Crystal record: Sc3Zn2In (P4/mmm)

The starting structure is a calculated one from the Alexandria database (agm003438093).

The geometry is from r2SCAN (our DFT code, 500 eV cutoff) under symmetry constraints. Single-point runs followed with the hybrid HSE06 (our DFT code). Values from PBEsol (our DFT code) and the machine-learned potential PET-OMat-S follow a separate relaxation.

Computing times, on virtual CPUs of a shared AMD EPYC server
Method | k-points | One run
r2SCAN (our DFT code) | 11×11×4 | 38 s on 1 CPU
r2SCAN (GPAW) | 11×11×4 | not given
PBEsol (our DFT code) | 11×11×4 | 25 s on 1 CPU
TM (VASP) | 11×11×4 | not given
r2SCAN+SOC (our DFT code) | 11×11×4 | 76 s on 1 CPU
HSE06 (our DFT code) | 10×10×4 | 62 s on 6 CPUs
HSEsol (our DFT code) | 10×10×4 | 76 s on 6 CPUs
PET-OMat-S | n/a | under 1 s on 1 CPU
One run is the wall time to compute the 6-atom cell from scratch, at fixed geometry with those k-points, plus any analysis of its bands, orbitals and charges, which differs between methods.

HSE06 tends to make a metal's bands too wide and its moments too large, so a GGA is often nearer to measurement. The density of states is a broadened average over interpolated bands, and can be 20% or more from the value at the Fermi level itself.

Property | r2SCAN | HSE06 | PBEsol | PET-OMat-S
Formation energy (eV/atom) | −0.473 | n/a | −0.432 | −0.409
Volume per atom (Å³) | 19.72 | n/a | 19.17 | 20.09
Bulk modulus (GPa) | n/a | n/a | 81 | 71
Density of states at E_F (states/eV per atom) | 0.66 | 0.45 | 0.80 | n/a
Shear modulus (GPa) | n/a | n/a | 45 | 38
Debye temperature from elasticity (K) | n/a | n/a | 356 | 327
Highest phonon at Γ (cm⁻¹) | n/a | n/a | 216 | 206

It has no band gap in r2SCAN, and the states at the Fermi level are mainly Sc d. It has none in HSE06 or HSEsol either.

At 0 K, PBEsol finds no imaginary vibration at the zone centre.

The crystal is tetragonal (P4/mmm). Its primitive cell in fractional coordinates:
a, b, c = 3.334, 3.334, 10.647 Å; α, β, γ = 90°, 90°, 90°
Sc 0 0 0
Sc 0 0 0.311
Sc 0 0 0.689
Zn 0.5 0.5 0.1506
Zn 0.5 0.5 0.8494
In 0.5 0.5 0.5